Computed properties of HfNbRuN3 (P312)

HfNbRuN3 was modelled from HfNbMoN3 (P312; itself made from MoN by substitution) by replacing Mo by Ru.

r2SCAN: meta-GGA DFT (our DFT code), gave the structure
HSE06: hybrid DFT (our DFT code), relaxed for itself
PBEsol: plane-wave DFT (our DFT code), relaxed for itself
PET-OMat-S: machine-learned potential, relaxed for itself

Computing times, on virtual CPUs of a shared AMD EPYC server
Method | k-points | One run
r2SCAN (our DFT code) | 7×7×6 | 51 s on 1 CPU
r2SCAN (GPAW) | 7×7×6 | not given
PBEsol (our DFT code) | 7×7×6 | 36 s on 1 CPU
r2SCAN+rVV10 (our DFT code) | 7×7×6 | 41 s on 1 CPU
HISS (our DFT code) | 7×7×6 | 56 s on 8 CPUs
HSE06 (our DFT code) | 7×7×6 | 57 s on 8 CPUs
PET-OMat-S | n/a | under 1 s on 1 CPU
One run is the wall time to compute the 12-atom cell from scratch, at fixed geometry with those k-points, plus any analysis of its bands, orbitals and charges, which differs between methods.

HSE06 tends to make a metal's bands too wide and its moments too large, so a GGA is often nearer to measurement. The density of states is a broadened average over interpolated bands, and can be 20% or more from the value at the Fermi level itself.

The crystal is trigonal (P312). Its primitive cell in extended XYZ format, in Å:
12
Lattice="5.1776 0 0 -2.5888 4.4839 0 0 0 5.6103" pbc="T T T"
N -0.822 4.473 1.399
N 0.874 1.536 4.211
N 1.696 2.959 1.399
N 0.822 4.473 4.211
N -0.874 1.536 1.399
N -1.696 2.959 4.211
Nb 0 2.989 0
Nb 2.589 1.495 2.805
Ru 0 0 0
Ru 0 2.989 2.805
Hf 0 0 2.805
Hf 2.589 1.495 0

Formation energy (eV/atom): r2SCAN gives −0.835, HSE06 gives −0.751, PBEsol gives −0.846, PET-OMat-S gives −0.734
Volume per atom (Å³): r2SCAN gives 10.85, HSE06 gives 10.72, PBEsol gives 10.62, PET-OMat-S gives 11.02
Bulk modulus (GPa): PET-OMat-S gives 265
Density of states within 0.4 eV of E_F (states/eV per atom): r2SCAN gives 0.52, HSE06 gives 0.38, PBEsol gives 0.54
Highest phonon at Γ (cm⁻¹): PBEsol gives 623, PET-OMat-S gives 585

It has no band gap in r2SCAN, and the states at the Fermi level are mainly Nb d and Ru d. It has none in HISS or HSE06 either.

At 0 K, PBEsol finds it unstable, with imaginary vibration at the zone centre (down to 69i cm⁻¹).